Relaxed structures: NiAl5

In NiAl5, every Ni atom was replaced by Ti, Cu or Ag. Each began in the structure of NiAl5, and the atoms and the lattice relaxed within its symmetry.

NiAl5 (C2/m), relaxed in optB86b-vdW (VASP):
{"group": "C2/m", "cell": {"a": 4.733, "b": 8.367, "c": 4.77, "beta": 109.78}, "sites": [["Al", "2a", 0, 0, 0], ["Al", "4g", 0, 0.34, 0], ["Al", "4h", 0, 0.1666, 0.5], ["Ni", "2d", 0, 0.5, 0.5]]}

NiAl5 (C2/m), relaxed in r2SCAN-L (VASP):
{"group": "C2/m", "cell": {"a": 4.692, "b": 8.272, "c": 4.725, "beta": 109.73}, "sites": [["Al", "2a", 0, 0, 0], ["Al", "4g", 0, 0.3393, 0], ["Al", "4h", 0, 0.1665, 0.5], ["Ni", "2d", 0, 0.5, 0.5]]}

NiAl5 (C2/m), relaxed in r2SCAN+rVV10 (our DFT code):
{"group": "C2/m", "cell": {"a": 4.699, "b": 8.284, "c": 4.731, "beta": 109.72}, "sites": [["Al", "2a", 0, 0, 0], ["Al", "4g", 0, 0.3396, 0], ["Al", "4h", 0, 0.1665, 0.5], ["Ni", "2d", 0, 0.5, 0.5]]}

NiAl5 (C2/m), relaxed in HSE12s (our DFT code) (doubtful: differences from other cells or methods may come from unequal k-meshes, smearings or other settings):
{"group": "C2/m", "cell": {"a": 4.693, "b": 8.153, "c": 4.851, "beta": 108.29}, "sites": [["Al", "2a", 0, 0, 0], ["Al", "4g", 0, 0.3382, 0], ["Al", "4h", 0, 0.1668, 0.5], ["Ni", "2d", 0, 0.5, 0.5]]}

NiAl5 (C2/m), relaxed in HSE06 (our DFT code) (doubtful: differences from other cells or methods may come from unequal k-meshes, smearings or other settings):
{"group": "C2/m", "cell": {"a": 4.696, "b": 8.165, "c": 4.852, "beta": 108.32}, "sites": [["Al", "2a", 0, 0, 0], ["Al", "4g", 0, 0.3382, 0], ["Al", "4h", 0, 0.1667, 0.5], ["Ni", "2d", 0, 0.5, 0.5]]}

TiAl5 (C2/m), relaxed in optB86b-vdW (VASP):
{"group": "C2/m", "cell": {"a": 5.042, "b": 8.598, "c": 4.831, "beta": 111.1}, "sites": [["Al", "2a", 0, 0, 0], ["Al", "4g", 0, 0.3373, 0], ["Al", "4h", 0, 0.1654, 0.5], ["Ti", "2d", 0, 0.5, 0.5]]}

CuAl5 (C2/m), relaxed in optB86b-vdW (VASP):
{"group": "C2/m", "cell": {"a": 4.819, "b": 8.403, "c": 4.862, "beta": 109.26}, "sites": [["Al", "2a", 0, 0, 0], ["Al", "4g", 0, 0.3381, 0], ["Al", "4h", 0, 0.1664, 0.5], ["Cu", "2d", 0, 0.5, 0.5]]}

CuAl5 (C2/m), relaxed in HSE12s (our DFT code) (doubtful: differences from other cells or methods may come from unequal k-meshes, smearings or other settings):
{"group": "C2/m", "cell": {"a": 4.864, "b": 8.423, "c": 4.838, "beta": 109.58}, "sites": [["Al", "2a", 0, 0, 0], ["Al", "4g", 0, 0.3373, 0], ["Al", "4h", 0, 0.1669, 0.5], ["Cu", "2d", 0, 0.5, 0.5]]}

CuAl5 (C2/m), relaxed in HSE06 (our DFT code) (doubtful: differences from other cells or methods may come from unequal k-meshes, smearings or other settings):
{"group": "C2/m", "cell": {"a": 4.854, "b": 8.418, "c": 4.839, "beta": 109.57}, "sites": [["Al", "2a", 0, 0, 0], ["Al", "4g", 0, 0.3376, 0], ["Al", "4h", 0, 0.1669, 0.5], ["Cu", "2d", 0, 0.5, 0.5]]}

AgAl5 (C2/m), relaxed in r2SCAN (our DFT code):
{"group": "C2/m", "cell": {"a": 4.893, "b": 8.51, "c": 4.966, "beta": 109.09}, "sites": [["Ag", "2d", 0, 0.5, 0.5], ["Al", "2a", 0, 0, 0], ["Al", "4g", 0, 0.334, 0], ["Al", "4h", 0, 0.1661, 0.5]]}

AgAl5 (C2/m), relaxed in PBEsol (our DFT code):
{"group": "C2/m", "cell": {"a": 4.89, "b": 8.522, "c": 4.971, "beta": 109.04}, "sites": [["Ag", "2d", 0, 0.5, 0.5], ["Al", "2a", 0, 0, 0], ["Al", "4g", 0, 0.3347, 0], ["Al", "4h", 0, 0.1661, 0.5]]}

AgAl5 (C2/m), relaxed in optB86b-vdW (VASP):
{"group": "C2/m", "cell": {"a": 4.918, "b": 8.569, "c": 5.003, "beta": 109.05}, "sites": [["Ag", "2d", 0, 0.5, 0.5], ["Al", "2a", 0, 0, 0], ["Al", "4g", 0, 0.3344, 0], ["Al", "4h", 0, 0.166, 0.5]]}

AgAl5 (C2/m), relaxed in r2SCAN-L (VASP):
{"group": "C2/m", "cell": {"a": 4.885, "b": 8.491, "c": 4.958, "beta": 109.07}, "sites": [["Ag", "2d", 0, 0.5, 0.5], ["Al", "2a", 0, 0, 0], ["Al", "4g", 0, 0.3332, 0], ["Al", "4h", 0, 0.1661, 0.5]]}

AgAl5 (C2/m), relaxed in r2SCAN+rVV10 (our DFT code):
{"group": "C2/m", "cell": {"a": 4.883, "b": 8.496, "c": 4.955, "beta": 109.06}, "sites": [["Ag", "2d", 0, 0.5, 0.5], ["Al", "2a", 0, 0, 0], ["Al", "4g", 0, 0.334, 0], ["Al", "4h", 0, 0.166, 0.5]]}

AgAl5 (C2/m), relaxed in HSE12s (our DFT code) (doubtful: differences from other cells or methods may come from unequal k-meshes, smearings or other settings):
{"group": "C2/m", "cell": {"a": 4.941, "b": 8.61, "c": 4.974, "beta": 109.52}, "sites": [["Ag", "2d", 0, 0.5, 0.5], ["Al", "2a", 0, 0, 0], ["Al", "4g", 0, 0.3331, 0], ["Al", "4h", 0, 0.1661, 0.5]]}

AgAl5 (C2/m), relaxed in HSE06 (our DFT code) (doubtful: differences from other cells or methods may come from unequal k-meshes, smearings or other settings):
{"group": "C2/m", "cell": {"a": 4.935, "b": 8.609, "c": 4.976, "beta": 109.47}, "sites": [["Ag", "2d", 0, 0.5, 0.5], ["Al", "2a", 0, 0, 0], ["Al", "4g", 0, 0.3334, 0], ["Al", "4h", 0, 0.1662, 0.5]]}

AgAl5 (C2/m), held on the lattice of NiAl5, relaxed in r2SCAN (our DFT code):
{"group": "C2/m", "cell": {"a": 4.706, "b": 8.299, "c": 4.736, "beta": 109.72}, "sites": [["Ag", "2d", 0, 0.5, 0.5], ["Al", "2a", 0, 0, 0], ["Al", "4g", 0, 0.3332, 0], ["Al", "4h", 0, 0.1659, 0.5]]}

AgAl5 (C2/m), held on the lattice of NiAl5, relaxed in PBEsol (our DFT code):
{"group": "C2/m", "cell": {"a": 4.712, "b": 8.319, "c": 4.744, "beta": 109.75}, "sites": [["Ag", "2d", 0, 0.5, 0.5], ["Al", "2a", 0, 0, 0], ["Al", "4g", 0, 0.3337, 0], ["Al", "4h", 0, 0.1659, 0.5]]}

AgAl5 (C2/m), held on the lattice of NiAl5, relaxed in optB86b-vdW (VASP):
{"group": "C2/m", "cell": {"a": 4.733, "b": 8.367, "c": 4.77, "beta": 109.78}, "sites": [["Ag", "2d", 0, 0.5, 0.5], ["Al", "2a", 0, 0, 0], ["Al", "4g", 0, 0.3335, 0], ["Al", "4h", 0, 0.1659, 0.5]]}

AgAl5 (C2/m), held on the lattice of NiAl5, relaxed in HSE12s (our DFT code) (doubtful: differences from other cells or methods may come from unequal k-meshes, smearings or other settings):
{"group": "C2/m", "cell": {"a": 4.693, "b": 8.155, "c": 4.85, "beta": 108.31}, "sites": [["Ag", "2d", 0, 0.5, 0.5], ["Al", "2a", 0, 0, 0], ["Al", "4g", 0, 0.3327, 0], ["Al", "4h", 0, 0.1664, 0.5]]}

AgAl5 (C2/m), held on the lattice of NiAl5, relaxed in HSE06 (our DFT code) (doubtful: differences from other cells or methods may come from unequal k-meshes, smearings or other settings):
{"group": "C2/m", "cell": {"a": 4.697, "b": 8.164, "c": 4.851, "beta": 108.32}, "sites": [["Ag", "2d", 0, 0.5, 0.5], ["Al", "2a", 0, 0, 0], ["Al", "4g", 0, 0.3329, 0], ["Al", "4h", 0, 0.1664, 0.5]]}
